Relaxed structures: Sr3TiAl2O9

In Sr3TiAl2O9, one Al atom in 6 was replaced by Zn, In or Sn. All runs used one cell of 45 atoms, in which the atoms and the lattice relaxed.

Sr3TiAl2O9 (P-3m1), relaxed in r2SCAN+D3(BJ)-ATM:
{"group": "P-3m1", "cell": {"a": 5.407, "c": 6.63}, "sites": [["Al", "2d", "1/3", "2/3", 0.1617], ["O", "3e", 0, 0.5, 0], ["O", "6i", 0.1693, 0.3385, 0.33], ["Sr", "1a", 0, 0, 0], ["Sr", "2d", "1/3", "2/3", 0.669], ["Ti", "1b", 0, 0, 0.5]]}

Sr3TiAl2O9 (P-3m1), relaxed in HSE06:
{"group": "P-3m1", "cell": {"a": 5.41, "c": 6.634}, "sites": [["Al", "2d", "1/3", "2/3", 0.8374], ["O", "3e", 0, 0.5, 0], ["O", "6i", 0.1688, 0.3375, 0.6694], ["Sr", "1a", 0, 0, 0], ["Sr", "2d", "1/3", "2/3", 0.3305], ["Ti", "1b", 0, 0, 0.5]]}

Zn substituting for Al in Sr3TiAl2O9 (P-3m1), 1 in 6, relaxed in r2SCAN:
{"group": "R3", "cell": {"a": 9.428, "c": 20.026}, "sites": [["Al", "3a", 0, 0, 0.0544], ["Al", "3a", 0, 0, 0.7205], ["Al", "9b", 0.0008, 0.3391, 0.2783], ["O", "9b", 0.0002, 0.1753, 0.3317], ["O", "9b", 0.0011, 0.4963, 0.5566], ["O", "9b", 0.0018, 0.8375, 0.7766], ["O", "9b", 0.0027, 0.1665, 0.6662], ["O", "9b", 0.1624, 0.6669, 0.1126], ["O", "9b", 0.1638, 0.3337, 0.2233], ["O", "9b", 0.1639, 0.1622, 0.1103], ["O", "9b", 0.1667, 0.0024, 0.9999], ["O", "9b", 0.1672, 0.3353, 0.5568], ["Sr", "3a", 0, 0, 0.2249], ["Sr", "3a", 0, 0, 0.5548], ["Sr", "3a", 0, 0, 0.8896], ["Sr", "9b", 0, 0.3305, 0.443], ["Sr", "9b", 0.0001, 0.67, 0.3338], ["Ti", "9b", 0.0043, 0.6704, 0.8337], ["Zn", "3a", 0, 0, 0.3871]]}

Zn substituting for Al in Sr3TiAl2O9 (P-3m1), 1 in 6, relaxed in PBEsol:
{"group": "R3", "cell": {"a": 9.398, "c": 19.962}, "sites": [["Al", "3a", 0, 0, 0.3872], ["Al", "3a", 0, 0, 0.721], ["Al", "9b", 0.0009, 0.3392, 0.945], ["O", "9b", 0.0003, 0.1749, 0.9985], ["O", "9b", 0.0008, 0.4963, 0.2232], ["O", "9b", 0.0019, 0.8374, 0.4434], ["O", "9b", 0.0026, 0.1665, 0.3329], ["O", "9b", 0.1627, 0.667, 0.7792], ["O", "9b", 0.1639, 0.3337, 0.8899], ["O", "9b", 0.164, 0.1624, 0.7771], ["O", "9b", 0.1667, 0.0023, 0.6665], ["O", "9b", 0.1675, 0.3353, 0.2233], ["Sr", "3a", 0, 0, 0.2214], ["Sr", "3a", 0, 0, 0.5563], ["Sr", "3a", 0, 0, 0.8916], ["Sr", "9b", 0, 0.3305, 0.1096], ["Sr", "9b", 0.0001, 0.67, 0.0005], ["Ti", "9b", 0.0046, 0.6706, 0.5005], ["Zn", "3a", 0, 0, 0.0539]]}

Zn substituting for Al in Sr3TiAl2O9 (P-3m1), 1 in 6, relaxed in r2SCAN+D3(BJ)-ATM:
{"group": "R3", "cell": {"a": 9.404, "c": 19.977}, "sites": [["Al", "3a", 0, 0, 0.0543], ["Al", "3a", 0, 0, 0.7205], ["Al", "9b", 0.0008, 0.3391, 0.2784], ["O", "9b", 0.0003, 0.1751, 0.3318], ["O", "9b", 0.001, 0.4963, 0.5566], ["O", "9b", 0.0018, 0.8375, 0.7766], ["O", "9b", 0.0026, 0.1665, 0.6662], ["O", "9b", 0.1628, 0.667, 0.1126], ["O", "9b", 0.1637, 0.3337, 0.2233], ["O", "9b", 0.1638, 0.1622, 0.1103], ["O", "9b", 0.1667, 0.0023, 0.9998], ["O", "9b", 0.1672, 0.3352, 0.5568], ["Sr", "3a", 0, 0, 0.2249], ["Sr", "3a", 0, 0, 0.5548], ["Sr", "3a", 0, 0, 0.8896], ["Sr", "9b", 0, 0.3306, 0.443], ["Sr", "9b", 0.0001, 0.6699, 0.3338], ["Ti", "9b", 0.0044, 0.6705, 0.8338], ["Zn", "3a", 0, 0, 0.3871]]}

Zn substituting for Al in Sr3TiAl2O9 (P-3m1), 1 in 6, relaxed in HSE06:
{"group": "R3", "cell": {"a": 9.427, "c": 20.079}, "sites": [["Al", "3a", 0, 0, 0.0554], ["Al", "3a", 0, 0, 0.7209], ["Al", "9b", 0.0002, 0.338, 0.2774], ["O", "9b", 0.0003, 0.4987, 0.8901], ["O", "9b", 0.0017, 0.8378, 0.7767], ["O", "9b", 0.0024, 0.8268, 0.447], ["O", "9b", 0.0027, 0.4958, 0.5558], ["O", "9b", 0.0031, 0.1663, 0.6661], ["O", "9b", 0.1547, 0.4843, 0.9981], ["O", "9b", 0.1641, 0.1623, 0.1105], ["O", "9b", 0.1656, 0.0024, 0.9999], ["O", "9b", 0.1677, 0.8319, 0.5576], ["Sr", "3a", 0, 0, 0.2242], ["Sr", "3a", 0, 0, 0.5544], ["Sr", "3a", 0, 0, 0.8891], ["Sr", "9b", 0, 0.3306, 0.443], ["Sr", "9b", 0.0008, 0.6707, 0.334], ["Ti", "9b", 0.0026, 0.6681, 0.8335], ["Zn", "3a", 0, 0, 0.3869]]}

In substituting for Al in Sr3TiAl2O9 (P-3m1), 1 in 6, relaxed in r2SCAN:
{"group": "R3", "cell": {"a": 9.496, "c": 20.165}, "sites": [["Al", "3a", 0, 0, 0.3873], ["Al", "3a", 0, 0, 0.7214], ["Al", "9b", 0.0003, 0.3399, 0.9445], ["In", "3a", 0, 0, 0.0528], ["O", "9b", 0.0029, 0.824, 0.1138], ["O", "9b", 0.0032, 0.8392, 0.4433], ["O", "9b", 0.004, 0.4955, 0.2226], ["O", "9b", 0.0045, 0.1663, 0.3325], ["O", "9b", 0.1512, 0.483, 0.6628], ["O", "9b", 0.164, 0.1607, 0.7777], ["O", "9b", 0.1653, 0.334, 0.8897], ["O", "9b", 0.1663, 0.0044, 0.6669], ["O", "9b", 0.1674, 0.8312, 0.2242], ["Sr", "3a", 0, 0, 0.2234], ["Sr", "3a", 0, 0, 0.5563], ["Sr", "3a", 0, 0, 0.8885], ["Sr", "9b", 0.0009, 0.3352, 0.1102], ["Sr", "9b", 0.0016, 0.668, 0.3336], ["Ti", "9b", 0.0051, 0.6707, 0.5015]]}

In substituting for Al in Sr3TiAl2O9 (P-3m1), 1 in 6, relaxed in PBEsol:
{"group": "R3", "cell": {"a": 9.468, "c": 20.106}, "sites": [["Al", "3a", 0, 0, 0.3873], ["Al", "3a", 0, 0, 0.7213], ["Al", "9b", 0.0005, 0.3405, 0.9444], ["In", "3a", 0, 0, 0.0529], ["O", "9b", 0.0032, 0.8239, 0.1139], ["O", "9b", 0.0035, 0.8392, 0.4434], ["O", "9b", 0.004, 0.4953, 0.2225], ["O", "9b", 0.0047, 0.1664, 0.3325], ["O", "9b", 0.1513, 0.4829, 0.6629], ["O", "9b", 0.1641, 0.1607, 0.7778], ["O", "9b", 0.1652, 0.3339, 0.8896], ["O", "9b", 0.1665, 0.0046, 0.6669], ["O", "9b", 0.1668, 0.8304, 0.2241], ["Sr", "3a", 0, 0, 0.2233], ["Sr", "3a", 0, 0, 0.5563], ["Sr", "3a", 0, 0, 0.8885], ["Sr", "9b", 0.0009, 0.3323, 0.4435], ["Sr", "9b", 0.0017, 0.668, 0.3337], ["Ti", "9b", 0.0058, 0.6712, 0.5016]]}

In substituting for Al in Sr3TiAl2O9 (P-3m1), 1 in 6, relaxed in r2SCAN+D3(BJ)-ATM:
{"group": "R3", "cell": {"a": 9.474, "c": 20.118}, "sites": [["Al", "3a", 0, 0, 0.3873], ["Al", "3a", 0, 0, 0.7213], ["Al", "9b", 0.0003, 0.3401, 0.9445], ["In", "3a", 0, 0, 0.0528], ["O", "9b", 0.0029, 0.8241, 0.1139], ["O", "9b", 0.0032, 0.8393, 0.4433], ["O", "9b", 0.004, 0.4953, 0.2226], ["O", "9b", 0.0045, 0.1663, 0.3325], ["O", "9b", 0.1511, 0.4829, 0.6628], ["O", "9b", 0.1639, 0.1607, 0.7776], ["O", "9b", 0.1652, 0.334, 0.8897], ["O", "9b", 0.1663, 0.0044, 0.6669], ["O", "9b", 0.1674, 0.8311, 0.2242], ["Sr", "3a", 0, 0, 0.2233], ["Sr", "3a", 0, 0, 0.5563], ["Sr", "3a", 0, 0, 0.8886], ["Sr", "9b", 0.0009, 0.3351, 0.1103], ["Sr", "9b", 0.0015, 0.6679, 0.3336], ["Ti", "9b", 0.0052, 0.6708, 0.5015]]}

In substituting for Al in Sr3TiAl2O9 (P-3m1), 1 in 6, relaxed in HSE06:
{"group": "R3", "cell": {"a": 9.479, "c": 20.141}, "sites": [["Al", "3a", 0, 0, 0.0553], ["Al", "3a", 0, 0, 0.7209], ["Al", "9b", 0.0001, 0.3394, 0.2774], ["In", "3a", 0, 0, 0.3864], ["O", "9b", 0.0031, 0.8236, 0.4472], ["O", "9b", 0.0035, 0.8392, 0.7766], ["O", "9b", 0.0044, 0.496, 0.5558], ["O", "9b", 0.0051, 0.1664, 0.6657], ["O", "9b", 0.151, 0.4826, 0.9963], ["O", "9b", 0.1646, 0.1609, 0.1113], ["O", "9b", 0.1661, 0.334, 0.2229], ["O", "9b", 0.1663, 0.005, 0.0004], ["O", "9b", 0.1672, 0.8308, 0.5574], ["Sr", "3a", 0, 0, 0.2221], ["Sr", "3a", 0, 0, 0.5565], ["Sr", "3a", 0, 0, 0.8897], ["Sr", "9b", 0.0009, 0.3324, 0.7769], ["Sr", "9b", 0.0013, 0.6671, 0.6669], ["Ti", "9b", 0.0043, 0.67, 0.8348]]}

Sn substituting for Al in Sr3TiAl2O9 (P-3m1), 1 in 6, relaxed in r2SCAN:
{"group": "R3", "cell": {"a": 9.466, "c": 20.097}, "sites": [["Al", "3a", 0, 0, 0.0541], ["Al", "3a", 0, 0, 0.7207], ["Al", "9b", 0.0005, 0.3377, 0.2784], ["O", "9b", 0.0019, 0.8287, 0.4455], ["O", "9b", 0.0021, 0.8378, 0.7766], ["O", "9b", 0.0024, 0.4963, 0.556], ["O", "9b", 0.0027, 0.1666, 0.6661], ["O", "9b", 0.158, 0.4899, 0.9972], ["O", "9b", 0.1644, 0.1621, 0.1107], ["O", "9b", 0.165, 0.3338, 0.223], ["O", "9b", 0.1666, 0.0026, 0.0001], ["O", "9b", 0.1673, 0.3353, 0.557], ["Sn", "3a", 0, 0, 0.3865], ["Sr", "3a", 0, 0, 0.221], ["Sr", "3a", 0, 0, 0.5577], ["Sr", "3a", 0, 0, 0.8898], ["Sr", "9b", 0.0008, 0.3366, 0.444], ["Sr", "9b", 0.004, 0.6703, 0.6668], ["Ti", "9b", 0.0048, 0.6708, 0.8353]]}

Sn substituting for Al in Sr3TiAl2O9 (P-3m1), 1 in 6, relaxed in PBEsol:
{"group": "R3", "cell": {"a": 9.44, "c": 20.043}, "sites": [["Al", "3a", 0, 0, 0.3874], ["Al", "3a", 0, 0, 0.7208], ["Al", "9b", 0.0007, 0.3383, 0.9449], ["O", "9b", 0.002, 0.8282, 0.1123], ["O", "9b", 0.0023, 0.8377, 0.4435], ["O", "9b", 0.0025, 0.4961, 0.2226], ["O", "9b", 0.0028, 0.1666, 0.3328], ["O", "9b", 0.1577, 0.4896, 0.6638], ["O", "9b", 0.1645, 0.1621, 0.7775], ["O", "9b", 0.1651, 0.3337, 0.8896], ["O", "9b", 0.1668, 0.0028, 0.6667], ["O", "9b", 0.1676, 0.8322, 0.2236], ["Sn", "3a", 0, 0, 0.0532], ["Sr", "3a", 0, 0, 0.2244], ["Sr", "3a", 0, 0, 0.5565], ["Sr", "3a", 0, 0, 0.8875], ["Sr", "9b", 0.001, 0.3368, 0.1107], ["Sr", "9b", 0.0043, 0.6706, 0.3335], ["Ti", "9b", 0.0055, 0.6712, 0.502]]}

Sn substituting for Al in Sr3TiAl2O9 (P-3m1), 1 in 6, relaxed in r2SCAN+D3(BJ)-ATM:
{"group": "R3", "cell": {"a": 9.443, "c": 20.049}, "sites": [["Al", "3a", 0, 0, 0.3873], ["Al", "3a", 0, 0, 0.7207], ["Al", "9b", 0.0006, 0.3379, 0.9451], ["O", "9b", 0.002, 0.8287, 0.1121], ["O", "9b", 0.0021, 0.8379, 0.4433], ["O", "9b", 0.0024, 0.4962, 0.2227], ["O", "9b", 0.0027, 0.1666, 0.3328], ["O", "9b", 0.1579, 0.4898, 0.6639], ["O", "9b", 0.1643, 0.162, 0.7773], ["O", "9b", 0.165, 0.3338, 0.8897], ["O", "9b", 0.1667, 0.0027, 0.6667], ["O", "9b", 0.1673, 0.3353, 0.2237], ["Sn", "3a", 0, 0, 0.0531], ["Sr", "3a", 0, 0, 0.2243], ["Sr", "3a", 0, 0, 0.5565], ["Sr", "3a", 0, 0, 0.8877], ["Sr", "9b", 0.0008, 0.3365, 0.1107], ["Sr", "9b", 0.004, 0.6702, 0.3335], ["Ti", "9b", 0.0049, 0.6709, 0.502]]}

Sn substituting for Al in Sr3TiAl2O9 (P-3m1), 1 in 6, relaxed in HSE06:
{"group": "R3", "cell": {"a": 9.448, "c": 20.06}, "sites": [["Al", "3a", 0, 0, 0.3874], ["Al", "3a", 0, 0, 0.7213], ["Al", "9b", 0.0002, 0.3373, 0.9449], ["O", "9b", 0.002, 0.8282, 0.1123], ["O", "9b", 0.0031, 0.4965, 0.2227], ["O", "9b", 0.0034, 0.838, 0.443], ["O", "9b", 0.0039, 0.167, 0.3324], ["O", "9b", 0.1578, 0.4897, 0.6643], ["O", "9b", 0.1648, 0.1618, 0.7778], ["O", "9b", 0.1656, 0.3339, 0.8895], ["O", "9b", 0.1672, 0.8312, 0.2233], ["O", "9b", 0.1673, 0.0044, 0.6671], ["Sn", "3a", 0, 0, 0.0534], ["Sr", "3a", 0, 0, 0.2237], ["Sr", "3a", 0, 0, 0.5566], ["Sr", "3a", 0, 0, 0.8887], ["Sr", "9b", 0.001, 0.3357, 0.1105], ["Sr", "9b", 0.0025, 0.6682, 0.3334], ["Ti", "9b", 0.0002, 0.6627, 0.1686]]}
